Relaxed structures from a DFT study of P on N's site in Si3N4 (P31c)

They can include metastable forms and reference structures, such as a clean host or a free molecule. Learned potentials proposed many of the starting structures, and made any amorphous part.

A periodic cell (N95PSi72, charge +2), relaxed in r2SCAN:
168
Lattice="0 13.4278 0 11.6288 6.7139 0 -3.8763 6.7139 -11.2395" pbc="T T T"
Si -1.371 16.854 -11.224
Si -0.235 19.628 -11.218
Si 7.506 19.625 -11.237
N -2.938 8.932 -11.097
N 1.213 15.582 -11.06
N 1.241 11.332 -11.013
N -2.461 13.38 -11.031
N 5.303 13.403 -11.027
N -2.637 18.012 -11.017
N 1.424 20.133 -11.03
N 5.085 22.295 -11.025
P 4.372 17.527 -10.71
N 2.608 17.802 -9.92
N 2.719 9.362 -9.713
N -1.683 11.112 -9.703
N 2.857 13.144 -9.706
N -1.159 16.029 -9.708
N 6.724 19.834 -9.699
N -1.057 19.878 -9.709
N 6.071 24.537 -9.724
Si 1.327 12.319 -9.592
Si 6.12 12.834 -9.6
Si -1.621 12.861 -9.593
N 0.01 13.442 -9.6
N 7.761 13.395 -9.588
Si 0.324 15.138 -9.621
N 6.647 15.996 -9.63
Si -2.555 18.995 -9.594
Si 2.31 19.65 -9.638
Si 4.204 21.914 -9.586
Si 8.088 15.062 -9.492
N 3.906 20.224 -9.531
Si 5.207 19.089 -9.407
N 0.022 8.944 -8.755
N 7.763 22.38 -8.755
N 3.935 15.654 -8.665
Si -0.216 7.26 -8.427
Si 1.581 9.62 -8.435
Si -1.315 9.99 -8.42
Si 3.681 13.955 -8.413
Si -2.295 16.309 -8.426
Si 5.504 16.329 -8.366
Si 2.598 16.666 -8.393
Si 7.546 20.705 -8.419
Si 6.419 23.423 -8.442
N -2.568 8.806 -8.197
N 1.203 11.3 -8.213
N 5.319 13.433 -8.205
N -2.449 13.45 -8.215
N 1.265 15.583 -8.246
N -2.646 17.996 -8.208
N 1.426 20.095 -8.24
N 5.136 22.281 -8.202
N 5.161 18.021 -8.063
N -1.006 7.016 -6.892
N 2.183 9.011 -6.915
N -1.157 10.815 -6.899
N 6.598 10.819 -6.922
N 2.838 13.737 -6.904
N -1.684 15.739 -6.898
N 6.105 15.729 -6.861
N 2.708 17.546 -6.906
N 6.725 20.451 -6.902
Si 2.248 7.276 -6.798
Si 0.314 11.737 -6.786
Si 8.072 11.722 -6.792
N 0.003 13.44 -6.799
N 7.771 13.425 -6.784
Si -1.629 14.008 -6.787
Si 6.137 13.995 -6.776
Si 9.095 14.537 -6.758
Si 1.315 14.562 -6.802
N 3.883 20.14 -6.769
Si 5.197 21.274 -6.787
Si 4.193 18.443 -6.703
N 3.854 11.193 -5.961
N -0.01 17.904 -5.941
N 7.748 17.905 -5.923
Si 5.429 10.547 -5.671
Si -0.216 6.158 -5.616
Si 2.513 10.148 -5.635
Si 3.64 12.878 -5.624
Si -1.357 16.867 -5.624
Si 6.408 16.866 -5.588
Si 1.554 17.258 -5.623
Si 9.323 17.251 -5.622
Si 7.528 19.593 -5.62
N 1.425 6.683 -5.412
N 5.075 8.86 -5.415
N 1.24 11.312 -5.406
N 8.994 11.308 -5.405
N 5.283 13.41 -5.41
N 1.201 15.57 -5.418
N 8.962 15.563 -5.394
N 9.172 20.12 -5.41
N 5.109 17.999 -5.337
N 6.056 11.116 -4.155
N -1.166 2.628 -4.089
N -1.03 6.406 -4.089
N 2.704 9.326 -4.104
N 2.837 13.128 -4.087
N 6.596 16.046 -4.065
N 2.17 17.83 -4.092
N 9.95 17.824 -4.1
N 6.713 19.85 -4.095
Si 2.236 6.135 -3.979
N 3.862 6.706 -3.978
Si 4.167 8.403 -4.008
Si 1.311 12.302 -3.983
Si 9.069 12.31 -3.998
Si 6.103 12.849 -3.996
N -0.007 13.427 -3.98
N 7.742 13.42 -3.976
Si 0.301 15.128 -3.999
Si 8.062 15.126 -3.971
Si 5.19 19.028 -3.953
Si 9.996 19.552 -3.996
N -0.002 8.949 -3.116
N 7.755 8.957 -3.091
N 3.866 15.684 -3.128
Si 6.353 9.959 -2.917
Si -0.232 7.266 -2.811
Si 7.524 7.258 -2.815
Si 1.572 9.6 -2.82
Si 9.331 9.608 -2.804
Si 3.643 13.999 -2.824
Si 5.438 16.338 -2.811
Si 2.515 16.707 -2.823
Si 10.278 16.703 -2.822
N 1.409 6.732 -2.591
N 5.108 8.795 -2.631
N 1.221 11.287 -2.595
N 8.963 11.305 -2.589
N 5.28 13.467 -2.606
N 1.235 15.545 -2.611
N 9 15.55 -2.597
N 5.081 18.019 -2.572
N 9.153 20.125 -2.611
N 6.398 10.907 -1.477
N 2.704 4.098 -1.278
N 6.72 7.02 -1.281
N 2.193 9.031 -1.28
N 10.021 8.953 -1.327
Si 7.885 11.792 -1.348
N 10.575 13.735 -1.274
N 2.842 13.781 -1.255
N 6.028 15.771 -1.27
N 10.468 17.523 -1.29
Si 4.19 5.021 -1.158
N 3.864 6.716 -1.163
Si 9.991 7.209 -1.204
Si 2.239 7.296 -1.176
Si 5.188 7.825 -1.197
Si 0.321 11.697 -1.173
N 0.003 13.393 -1.172
N 7.715 13.488 -1.201
Si 6.089 14.056 -1.191
Si 1.284 14.534 -1.217
Si 9.056 14.576 -1.171
N -0.058 4.509 -0.31
N 7.75 17.915 -0.321
N 3.861 11.213 -0.21
Si 5.413 10.531 -0.134
Si 1.577 3.919 -0.003
Si 7.529 6.171 -0.003
Si 10.793 9.739 -0.038
Si 6.396 16.893 -0.005
Si 9.324 17.263 -0.016

A periodic cell (N95PSi72, charge -2), relaxed in r2SCAN:
168
Lattice="0 13.4278 0 11.6288 6.7139 0 -3.8763 6.7139 -11.2395" pbc="T T T"
Si -2.287 10.528 -11.23
Si 3.67 12.904 -11.215
Si -1.363 16.856 -11.226
Si 1.522 17.212 -11.233
Si 7.497 19.57 -11.236
Si 2.525 23.631 -11.224
Si 5.459 23.984 -11.234
P 4.675 17.774 -11.064
N -2.655 8.839 -11.018
N 1.249 11.351 -11
N -2.471 13.396 -11.016
N 5.318 13.423 -11.019
N 1.153 15.53 -11.011
N -2.646 18.002 -11.009
N 1.402 20.151 -10.992
N 5.104 22.305 -11.009
N 2.724 9.37 -9.703
N -1.676 11.108 -9.702
N 2.861 13.143 -9.68
N -1.171 16.032 -9.696
N 6.643 16.01 -9.684
N 2.086 17.824 -9.673
N -1.037 19.847 -9.708
N 6.735 19.86 -9.687
N 6.074 24.558 -9.705
Si 1.327 12.327 -9.574
Si -1.639 12.842 -9.596
Si 6.131 12.869 -9.58
N -0.011 13.421 -9.568
N 7.77 13.417 -9.6
Si 0.298 15.117 -9.573
Si 8.099 15.109 -9.579
Si -2.556 19.01 -9.6
Si 2.236 19.561 -9.592
Si 4.187 21.865 -9.598
Si 5.194 19.064 -9.506
N 3.851 20.185 -9.519
N 0.014 8.96 -8.744
N 3.887 15.681 -8.691
N 7.757 22.384 -8.74
Si -0.22 7.27 -8.433
Si 1.581 9.614 -8.426
Si -1.336 9.989 -8.424
Si 3.679 13.991 -8.39
Si -2.306 16.321 -8.426
Si 5.478 16.329 -8.42
Si 2.519 16.702 -8.419
Si 7.546 20.703 -8.419
Si 6.407 23.423 -8.435
N -2.596 8.822 -8.206
N 1.217 11.3 -8.199
N -2.447 13.446 -8.204
N 5.317 13.459 -8.192
N 1.252 15.525 -8.198
N -2.665 18.002 -8.221
N 1.415 20.162 -8.202
N 5.13 22.265 -8.217
N 5.157 18.024 -8.115
N -1.015 7.025 -6.901
N 2.188 9.023 -6.899
N -1.154 10.827 -6.904
N 6.593 10.808 -6.909
N 2.874 13.731 -6.864
N -1.678 15.735 -6.909
N 6.08 15.734 -6.874
N 2.724 17.521 -6.882
N 6.736 20.463 -6.889
Si 2.26 7.288 -6.796
Si 0.322 11.731 -6.776
Si 8.062 11.738 -6.801
N 0.013 13.43 -6.769
N 7.768 13.432 -6.817
Si -1.617 14.006 -6.784
Si 1.347 14.538 -6.769
Si 9.077 14.55 -6.777
N 3.885 20.128 -6.776
Si 5.191 21.258 -6.803
Si 6.121 13.982 -6.707
Si 4.202 18.427 -6.748
N 3.847 11.193 -5.977
N 0.018 17.898 -5.955
N 7.754 17.918 -5.927
Si 5.41 10.542 -5.657
Si -0.189 6.164 -5.645
Si 2.521 10.159 -5.625
Si 3.742 12.886 -5.582
Si -1.337 16.866 -5.641
Si 6.409 16.865 -5.607
Si 1.578 17.243 -5.616
Si 9.33 17.268 -5.628
Si 7.532 19.6 -5.61
N 9.034 11.323 -5.459
N 1.445 6.688 -5.413
N 5.043 8.838 -5.44
N 1.23 11.299 -5.387
N 1.222 15.558 -5.393
N 8.983 15.593 -5.415
N 5.122 18.014 -5.36
N 9.182 20.122 -5.401
N 5.365 13.347 -5.333
N -0.959 6.421 -4.118
N 2.712 9.326 -4.095
N 5.97 10.994 -4.124
N 2.858 13.115 -4.081
N 7.871 13.466 -4.086
N -1.156 16.026 -4.125
N 6.618 16.071 -4.066
N 2.162 17.825 -4.077
N 9.961 17.831 -4.098
N 6.726 19.842 -4.078
Si 2.235 6.125 -3.978
N 3.859 6.687 -3.991
Si 4.169 8.382 -4.015
Si 1.333 12.304 -3.973
Si 9.146 12.321 -4.043
N 0.008 13.422 -3.966
Si 0.313 15.125 -3.977
Si 8.09 15.137 -3.989
Si 5.195 19.023 -3.961
Si 10.006 19.559 -3.978
Si 6.373 12.621 -3.589
N 3.866 15.691 -3.15
N 7.769 8.941 -3.09
N 0.01 8.955 -3.114
Si -0.219 7.265 -2.806
Si 7.539 7.261 -2.79
Si 1.583 9.597 -2.808
Si 9.352 9.627 -2.819
Si 6.326 9.899 -2.848
Si 3.671 13.996 -2.828
Si 5.442 16.33 -2.816
Si 2.519 16.7 -2.808
Si 10.289 16.708 -2.814
N 9.08 11.304 -2.683
N 1.424 6.735 -2.589
N 5.105 8.701 -2.633
N 1.225 11.283 -2.588
N 1.247 15.539 -2.593
N 9.014 15.572 -2.595
N 5.085 18.021 -2.578
N 9.169 20.114 -2.587
N 5.285 13.536 -2.55
Si 7.649 11.903 -1.754
N 10.078 8.96 -1.365
N 2.729 4.077 -1.269
N 6.725 7.016 -1.256
N 2.186 9.018 -1.27
N 6.384 10.685 -1.338
N 2.854 13.745 -1.283
N 10.593 13.741 -1.277
N 10.476 17.53 -1.28
Si 4.19 5.006 -1.156
Si 2.235 7.282 -1.158
Si 10.026 7.258 -1.19
Si 5.179 7.809 -1.161
Si 0.33 11.71 -1.164
N 0.024 13.399 -1.162
Si 1.322 14.543 -1.171
Si 9.058 14.574 -1.165
N 5.994 15.825 -1.244
N 3.858 6.694 -1.149
N 7.693 13.585 -1.148
Si 6.076 14.107 -1.127
N 0.028 4.463 -0.307
N 3.838 11.192 -0.278
N 7.763 17.931 -0.295
Si 10.354 10.058 -0.038
Si 3.653 12.885 -0.001

A periodic cell (N95PSi72, charge -4), relaxed in r2SCAN:
168
Lattice="0 13.4278 0 11.6288 6.7139 0 -3.8763 6.7139 -11.2395" pbc="T T T"
Si -2.329 10.514 -11.238
Si -1.28 16.849 -11.229
Si 1.785 17.187 -11.223
Si 7.475 19.532 -11.232
Si 5.444 23.964 -11.238
Si 6.256 16.903 -11.122
N -2.604 8.81 -10.997
N 1.247 11.326 -11.025
N -2.468 13.379 -11.032
N 5.337 13.371 -11.049
N 1.096 15.53 -11.044
P 4.054 16.461 -11.038
N -2.601 17.988 -11.016
N 1.411 20.154 -11.025
N 5.082 22.286 -11.023
Si 5.114 18.746 -10.025
N 2.726 9.357 -9.705
N -1.69 11.1 -9.701
N 2.851 13.13 -9.701
N -1.185 16.021 -9.683
N -1.019 19.823 -9.707
N 6.696 19.841 -9.738
N 6.069 24.54 -9.71
Si 1.314 12.312 -9.601
Si -1.654 12.836 -9.607
Si 6.137 12.851 -9.605
N -0.017 13.411 -9.58
N 7.782 13.386 -9.588
Si 0.291 15.12 -9.592
Si 8.1 15.093 -9.589
N 6.659 15.956 -9.638
N 1.977 17.864 -9.567
Si -2.534 18.986 -9.598
Si 2.235 19.573 -9.595
N 3.837 20.134 -9.574
Si 4.18 21.783 -9.61
N 0.003 8.957 -8.735
N 7.743 22.367 -8.728
N 3.822 15.653 -8.51
Si 5.43 16.347 -8.481
Si 7.487 20.654 -8.478
Si -0.228 7.265 -8.433
Si 1.58 9.6 -8.436
Si -1.35 9.982 -8.43
Si 3.639 13.967 -8.392
Si -2.322 16.301 -8.417
Si 2.472 16.734 -8.365
Si 6.395 23.401 -8.445
N 5.049 18.015 -8.286
N -2.594 8.801 -8.2
N 1.206 11.292 -8.212
N -2.469 13.445 -8.215
N 5.29 13.435 -8.215
N 1.213 15.525 -8.188
N -2.66 17.992 -8.197
N 1.407 20.2 -8.2
N 5.11 22.263 -8.223
N -1.032 7.014 -6.891
N 2.18 9.037 -6.889
N -1.161 10.803 -6.891
N 6.589 10.81 -6.921
N 2.801 13.672 -6.88
N -1.707 15.738 -6.876
N 6.072 15.754 -6.903
Si 4.204 18.452 -6.861
N 6.721 20.448 -6.903
Si 2.243 7.296 -6.795
Si 0.31 11.724 -6.788
Si 8.062 11.728 -6.782
N -0.021 13.42 -6.77
N 7.744 13.43 -6.791
Si -1.652 14.003 -6.793
Si 6.114 14.029 -6.799
Si 1.298 14.54 -6.772
Si 9.068 14.544 -6.776
N 2.69 17.564 -6.845
N 3.867 20.151 -6.776
Si 5.186 21.256 -6.818
N 3.87 11.186 -5.941
N -0.016 17.901 -5.911
N 7.754 17.912 -5.92
Si -0.229 6.164 -5.612
Si 2.523 10.156 -5.618
Si 5.448 10.533 -5.649
Si 3.651 12.869 -5.612
Si -1.374 16.869 -5.593
Si 6.391 16.873 -5.638
Si 1.559 17.258 -5.593
Si 9.321 17.254 -5.614
Si 7.519 19.603 -5.623
N 1.416 6.699 -5.401
N 5.081 8.848 -5.427
N 1.237 11.31 -5.396
N 8.986 11.324 -5.39
N 5.287 13.414 -5.417
N 1.194 15.562 -5.387
N 8.96 15.568 -5.397
N 5.128 18.052 -5.432
N 9.166 20.121 -5.4
N 6.066 11.122 -4.151
N -1.177 2.631 -4.069
N -1.035 6.425 -4.092
N 2.726 9.336 -4.089
N 2.84 13.119 -4.086
N 6.592 16.065 -4.091
N 2.164 17.835 -4.06
N 9.948 17.834 -4.087
N 6.724 19.869 -4.088
Si 2.243 6.144 -3.979
N 3.874 6.721 -3.984
Si 4.208 8.421 -3.987
Si 1.308 12.306 -3.97
Si 6.119 12.852 -3.979
N -0.01 13.43 -3.966
N 7.747 13.435 -4.01
Si 0.29 15.141 -3.951
Si 8.059 15.131 -3.966
Si 5.195 19.031 -3.997
Si 9.983 19.571 -3.969
Si 9.059 12.302 -3.929
N 0.012 8.956 -3.144
N 3.862 15.682 -3.146
N 7.76 9.009 -3.024
Si -0.228 7.268 -2.806
Si 7.527 7.309 -2.789
Si 1.584 9.592 -2.803
Si 6.381 10.08 -2.786
Si 3.643 13.994 -2.812
Si 5.439 16.319 -2.815
Si 2.518 16.702 -2.795
Si 10.29 16.7 -2.811
Si 9.363 9.659 -2.7
N 1.421 6.746 -2.603
N 5.141 8.823 -2.611
N 1.216 11.279 -2.594
N 5.286 13.523 -2.64
N 1.271 15.515 -2.592
N 9.01 15.561 -2.602
N 5.075 18.013 -2.615
N 9.164 20.162 -2.587
N 8.992 11.34 -2.533
N 6.348 11.154 -1.479
N 2.733 4.07 -1.264
N 6.687 6.974 -1.294
N 2.187 9.015 -1.274
N 10.197 8.993 -1.337
N 7.727 13.512 -1.268
N 2.86 13.708 -1.28
N 10.615 13.76 -1.286
N 6.022 15.771 -1.273
N 10.483 17.507 -1.274
Si 4.189 5.008 -1.176
N 3.86 6.699 -1.186
Si 2.23 7.279 -1.159
Si 10.048 7.311 -1.18
Si 5.173 7.832 -1.176
N 0.033 13.382 -1.157
Si 6.126 14.011 -1.185
Si 1.328 14.53 -1.154
Si 9.057 14.542 -1.168
Si 0.338 11.695 -1.15
Si 8.063 11.704 -0.948
N 0.007 4.436 -0.324
N 3.929 11.15 -0.271
N 7.753 17.92 -0.307
Si 7.546 6.194 -0.004
Si 3.69 12.823 -0.006
Si 6.403 16.876 0.001

A periodic cell (N95PSi72, charge -1, atomic moments summing to 0.4 μB), relaxed in r2SCAN:
168
Lattice="0 13.4278 0 11.6288 6.7139 0 -3.8763 6.7139 -11.2395" pbc="T T T"
Si -2.28 10.532 -11.229
Si 3.668 12.899 -11.219
Si -1.365 16.857 -11.23
Si 7.512 19.576 -11.235
Si 2.525 23.621 -11.229
Si 5.455 23.981 -11.238
N -2.662 8.844 -11.02
N 1.251 11.345 -11.003
N -2.464 13.4 -11.016
N 5.316 13.422 -11.019
N 1.176 15.552 -11.024
P 4.673 17.694 -10.993
N -2.646 18.003 -11.01
N 1.408 20.142 -11.007
N 5.095 22.299 -11.013
N 2.722 9.365 -9.705
N -1.673 11.112 -9.7
N 2.863 13.143 -9.683
N -1.163 16.034 -9.703
N 6.649 16.007 -9.674
N 2.095 17.83 -9.684
N -1.036 19.85 -9.708
N 6.735 19.855 -9.691
N 6.07 24.554 -9.708
Si 1.329 12.325 -9.579
Si -1.629 12.847 -9.597
Si 6.131 12.863 -9.583
N -0.001 13.428 -9.579
N 7.77 13.415 -9.592
Si 0.311 15.125 -9.585
Si 8.105 15.105 -9.573
Si -2.553 19.009 -9.601
Si 2.234 19.567 -9.593
Si 4.185 21.866 -9.594
Si 5.197 19.07 -9.487
N 3.854 20.182 -9.532
N 0.014 8.96 -8.743
N 3.89 15.683 -8.683
N 7.761 22.383 -8.745
Si -0.22 7.272 -8.43
Si 1.582 9.614 -8.426
Si -1.333 9.992 -8.422
Si 3.678 13.993 -8.396
Si -2.3 16.317 -8.431
Si 5.481 16.33 -8.413
Si 2.52 16.707 -8.421
Si 7.549 20.702 -8.421
Si 6.409 23.418 -8.441
N -2.594 8.822 -8.201
N 1.219 11.301 -8.201
N -2.443 13.448 -8.206
N 5.316 13.454 -8.187
N 1.257 15.528 -8.204
N -2.658 18 -8.222
N 1.417 20.167 -8.203
N 5.13 22.263 -8.215
N 5.161 18.026 -8.105
N -1.015 7.023 -6.897
N 2.193 9.028 -6.899
N -1.152 10.823 -6.899
N 6.597 10.809 -6.917
N 2.876 13.735 -6.866
N -1.677 15.736 -6.909
N 6.08 15.733 -6.869
N 2.721 17.528 -6.885
N 6.737 20.461 -6.892
Si 2.257 7.292 -6.792
Si 0.323 11.731 -6.778
Si 8.069 11.731 -6.808
N 0.014 13.43 -6.773
N 7.77 13.43 -6.8
Si -1.616 14.006 -6.785
Si 1.342 14.543 -6.773
Si 9.083 14.551 -6.775
N 3.884 20.134 -6.772
Si 5.195 21.259 -6.798
Si 6.133 13.994 -6.733
Si 4.199 18.431 -6.741
N 3.865 11.192 -5.957
N 0.015 17.901 -5.948
N 7.755 17.915 -5.924
Si 5.431 10.532 -5.658
Si -0.197 6.163 -5.636
Si 2.526 10.159 -5.624
Si 3.709 12.879 -5.589
Si -1.337 16.867 -5.642
Si 6.409 16.869 -5.604
Si 1.578 17.247 -5.615
Si 9.331 17.264 -5.624
Si 7.535 19.6 -5.612
N 9.026 11.32 -5.454
N 1.438 6.692 -5.407
N 5.063 8.84 -5.427
N 1.242 11.307 -5.392
N 1.22 15.562 -5.396
N 8.978 15.584 -5.407
N 5.12 18.013 -5.356
N 9.183 20.123 -5.402
N 5.357 13.361 -5.337
N -0.989 6.417 -4.111
N 2.714 9.328 -4.095
N 6.031 11.042 -4.136
N 2.857 13.118 -4.079
N -1.158 16.034 -4.12
N 6.612 16.063 -4.067
N 2.17 17.827 -4.078
N 9.959 17.83 -4.096
N 6.726 19.845 -4.081
Si 2.238 6.128 -3.975
N 3.863 6.695 -3.983
Si 4.173 8.39 -4.007
Si 1.327 12.304 -3.972
Si 9.114 12.317 -4.043
N 0.007 13.425 -3.967
N 7.823 13.454 -4.042
Si 0.314 15.128 -3.978
Si 8.086 15.14 -3.981
Si 5.196 19.026 -3.959
Si 10.005 19.559 -3.979
Si 6.228 12.751 -3.826
N 0.008 8.95 -3.115
N 7.761 8.946 -3.079
N 3.873 15.687 -3.143
Si 6.339 9.932 -2.855
Si -0.224 7.261 -2.807
Si 7.536 7.259 -2.792
Si 1.58 9.596 -2.81
Si 9.349 9.611 -2.82
Si 3.66 13.998 -2.818
Si 5.445 16.336 -2.813
Si 2.522 16.703 -2.808
Si 10.29 16.707 -2.814
N 9.022 11.295 -2.685
N 1.42 6.732 -2.588
N 5.109 8.742 -2.628
N 1.221 11.283 -2.59
N 5.287 13.505 -2.573
N 1.251 15.539 -2.595
N 9.014 15.564 -2.594
N 5.09 18.022 -2.576
N 9.168 20.121 -2.59
Si 7.76 11.864 -1.599
N 10.083 8.96 -1.366
N 6.368 10.796 -1.384
N 2.732 4.082 -1.27
N 6.723 7.018 -1.259
N 2.186 9.019 -1.274
N 2.853 13.748 -1.28
N 10.589 13.729 -1.275
N 6.011 15.803 -1.254
N 10.474 17.526 -1.28
Si 4.193 5.013 -1.156
N 3.864 6.704 -1.155
Si 2.238 7.285 -1.161
Si 10.025 7.254 -1.19
Si 5.183 7.821 -1.167
Si 0.327 11.708 -1.165
N 0.024 13.399 -1.161
N 7.701 13.556 -1.178
Si 1.318 14.545 -1.172
Si 9.064 14.573 -1.164
Si 6.08 14.084 -1.148
N 0.031 4.469 -0.309
N 3.832 11.198 -0.288
N 7.76 17.926 -0.301
Si 10.388 10.04 -0.035
Si 5.396 10.527 -0.009
Si 3.649 12.887 0.001

A periodic cell (N95PSi72, charge +1, atomic moments summing to 0.6 μB), relaxed in r2SCAN:
168
Lattice="0 13.4278 0 11.6288 6.7139 0 -3.8763 6.7139 -11.2395" pbc="T T T"
Si -2.287 10.547 -11.229
Si -0.23 19.608 -11.238
Si 7.528 19.594 -11.227
Si 2.523 23.606 -11.237
N -2.736 8.86 -11.044
N 1.247 11.331 -11.012
N -2.457 13.396 -11.017
N 5.311 13.405 -11.035
N 1.213 15.579 -11.045
N -2.635 18.002 -11.019
N 1.419 20.131 -11.023
N 5.079 22.284 -11.022
P 4.779 17.683 -10.88
N 2.249 17.837 -9.758
N 2.718 9.362 -9.707
N -1.675 11.111 -9.701
N 2.863 13.145 -9.71
N -1.149 16.04 -9.712
N -1.033 19.851 -9.71
N 6.742 19.862 -9.685
N 6.066 24.542 -9.719
Si 1.332 12.321 -9.591
Si 6.132 12.847 -9.606
Si -1.616 12.851 -9.594
N 0.012 13.437 -9.596
N 7.773 13.394 -9.594
Si 0.328 15.136 -9.609
Si 8.121 15.073 -9.554
N 6.66 15.97 -9.635
Si -2.545 18.996 -9.604
Si 2.253 19.591 -9.601
Si 4.188 21.89 -9.586
N 3.872 20.198 -9.531
Si 5.22 19.134 -9.372
N 0.015 8.952 -8.746
N 3.916 15.701 -8.735
N 7.767 22.39 -8.743
Si -0.221 7.267 -8.426
Si 1.578 9.617 -8.429
Si -1.327 9.989 -8.42
Si 3.676 13.996 -8.435
Si -2.286 16.316 -8.433
Si 5.501 16.325 -8.379
Si 2.54 16.713 -8.429
Si 7.562 20.715 -8.41
Si 6.412 23.423 -8.441
N -2.583 8.81 -8.197
N 1.214 11.302 -8.21
N -2.438 13.451 -8.21
N 5.314 13.46 -8.221
N 1.265 15.557 -8.227
N -2.645 17.999 -8.215
N 1.419 20.148 -8.21
N 5.134 22.268 -8.207
N 5.162 18.023 -8.074
N -1.014 7.017 -6.891
N 2.193 9.024 -6.906
N -1.155 10.812 -6.894
N 6.595 10.818 -6.917
N 2.861 13.753 -6.909
N -1.674 15.739 -6.905
N 6.085 15.733 -6.86
N 2.716 17.527 -6.894
N 6.733 20.46 -6.894
Si 2.252 7.29 -6.788
Si 0.319 11.731 -6.786
Si 8.072 11.725 -6.808
N 0.012 13.432 -6.788
N 7.767 13.425 -6.788
Si -1.616 14.008 -6.786
Si 6.136 13.999 -6.788
Si 9.087 14.542 -6.769
Si 1.325 14.557 -6.797
N 3.886 20.138 -6.763
Si 5.198 21.272 -6.782
Si 4.186 18.433 -6.709
N 3.865 11.195 -5.954
N 0.005 17.904 -5.94
N 7.751 17.905 -5.919
Si 5.438 10.547 -5.654
Si -0.208 6.161 -5.622
Si 2.522 10.155 -5.629
Si 3.651 12.882 -5.631
Si -1.343 16.868 -5.635
Si 6.406 16.869 -5.59
Si 1.569 17.249 -5.617
Si 9.326 17.248 -5.621
Si 7.535 19.594 -5.617
N 1.429 6.691 -5.404
N 5.08 8.859 -5.409
N 1.246 11.313 -5.403
N 9.005 11.311 -5.431
N 5.294 13.406 -5.416
N 1.21 15.563 -5.41
N 8.961 15.561 -5.394
N 9.18 20.118 -5.408
N 5.113 18.006 -5.341
N -1.158 2.62 -4.105
N -1.024 6.405 -4.094
N 2.709 9.328 -4.101
N 6.057 11.114 -4.129
N 2.846 13.125 -4.097
N 6.6 16.049 -4.065
N 2.178 17.827 -4.085
N 9.952 17.817 -4.095
N 6.721 19.844 -4.089
Si 2.239 6.131 -3.974
N 3.867 6.705 -3.974
Si 4.172 8.403 -3.999
Si 1.318 12.301 -3.979
Si 9.075 12.31 -4.028
Si 6.109 12.851 -3.996
N -0.001 13.423 -3.977
N 7.748 13.419 -3.986
Si 0.313 15.124 -3.987
Si 8.066 15.125 -3.971
Si 5.194 19.027 -3.95
Si 10.002 19.548 -3.991
N -0.001 8.938 -3.114
N 7.756 8.948 -3.1
N 3.874 15.678 -3.131
Si 6.36 9.955 -2.882
Si -0.227 7.252 -2.805
Si 7.531 7.254 -2.808
Si 1.574 9.591 -2.817
Si 9.339 9.59 -2.821
Si 3.649 13.991 -2.826
Si 5.442 16.334 -2.808
Si 2.521 16.701 -2.813
Si 10.283 16.695 -2.816
N 1.415 6.723 -2.585
N 5.109 8.796 -2.622
N 1.216 11.277 -2.599
N 8.946 11.29 -2.648
N 5.293 13.467 -2.607
N 1.249 15.536 -2.603
N 9.005 15.538 -2.593
N 5.087 18.017 -2.57
N 9.162 20.12 -2.608
N 10.058 8.943 -1.357
N 6.437 10.873 -1.415
Si 7.886 11.802 -1.408
N 2.717 4.09 -1.273
N 6.721 7.02 -1.279
N 2.192 9.021 -1.282
N 2.853 13.75 -1.282
N 10.58 13.709 -1.269
N 6.034 15.77 -1.266
N 10.472 17.515 -1.285
Si 4.188 5.018 -1.155
N 3.869 6.715 -1.161
Si 10.018 7.223 -1.207
Si 2.241 7.289 -1.167
Si 5.189 7.832 -1.182
Si 0.326 11.697 -1.171
N 0.02 13.39 -1.17
N 7.713 13.485 -1.206
Si 6.082 14.051 -1.174
Si 1.31 14.537 -1.187
Si 9.066 14.562 -1.165
N -0.005 4.475 -0.294
N 3.851 11.206 -0.295
N 7.755 17.913 -0.32
Si 7.538 6.172 -0.006
Si 10.493 9.921 -0.008
Si 2.52 10.143 -0.001
Si 5.414 10.552 -0.047
Si 9.324 17.256 -0.01
